Hf4MnPd3 (P4/mmm)

This crystal was modelled from Ti4MnCu3 (P4/mmm) by replacing Cu by Pd, then replacing Ti by Hf.

How was it computed?
r2SCAN: meta-GGA DFT (our DFT code), gave the structure
HSE06: hybrid DFT (our DFT code), relaxed for itself
PBEsol: plane-wave DFT (our DFT code), relaxed for itself
PET-OMat-S: machine-learned potential, relaxed for itself

Computing times, on virtual CPUs of a shared AMD EPYC server
Method | k-points | One run
r2SCAN (our DFT code) | 12×12×3 | 79 s on 1 CPU
r2SCAN (VASP) | 12×12×3 | not given
PBEsol (our DFT code) | 12×12×3 | 75 s on 1 CPU
r2SCAN+rVV10 (our DFT code) | 12×12×3 | 62 s on 1 CPU
HSE06 (our DFT code) | 10×10×3 | 2.8 min on 8 CPUs
HISS (our DFT code) | 10×10×3 | 87 s on 8 CPUs
PET-OMat-S | n/a | under 1 s on 1 CPU
One run is the wall time to compute the 8-atom cell from scratch, at fixed geometry with those k-points, plus any analysis of its bands, orbitals and charges, which differs between methods.

The properties listed below are for a state with no moment on Mn. The formation energy's elemental references include antiferromagnetic fcc Mn. HSE06 tends to make a metal's bands too wide and its moments too large, so a GGA is often nearer to measurement. The density of states is a broadened average over interpolated bands, and can be 20% or more from the value at the Fermi level itself.

What does the calculation predict?
Property | r2SCAN | HSE06 | PBEsol | PET-OMat-S
Formation energy (eV/atom) | −0.495 | −0.430 | −0.540 | −0.549
Volume per atom (Å³) | 17.41 | 17.61 | 17.02 | 17.63
Bulk modulus (GPa) | 164 | 159 | 169 | 146
Density of states at E_F (states/eV per atom) | 0.72 | 0.53 | 0.79 | n/a
Shear modulus (GPa) | 43 | 49 | n/a | 33
Debye temperature from elasticity (K) | 235 | 252 | n/a | 208
Highest phonon at Γ (cm⁻¹) | n/a | n/a | 226 | 217

It has no band gap in r2SCAN. It has none in HSE06 or HISS either.

What is known of its stability?
At 0 K, PBEsol finds no imaginary vibration at the zone centre.

Where are the atoms?
{"space_group": "P4/mmm (No. 123)", "abc_angstrom": [3.221, 3.221, 13.422], "angles": [90, 90, 90], "sites": [["Hf", "2g", 0, 0, 0.1127], ["Hf", "2g", 0, 0, 0.3706], ["Mn", "1c", 0.5, 0.5, 0], ["Pd", "1d", 0.5, 0.5, 0.5], ["Pd", "2h", 0.5, 0.5, 0.2411]]}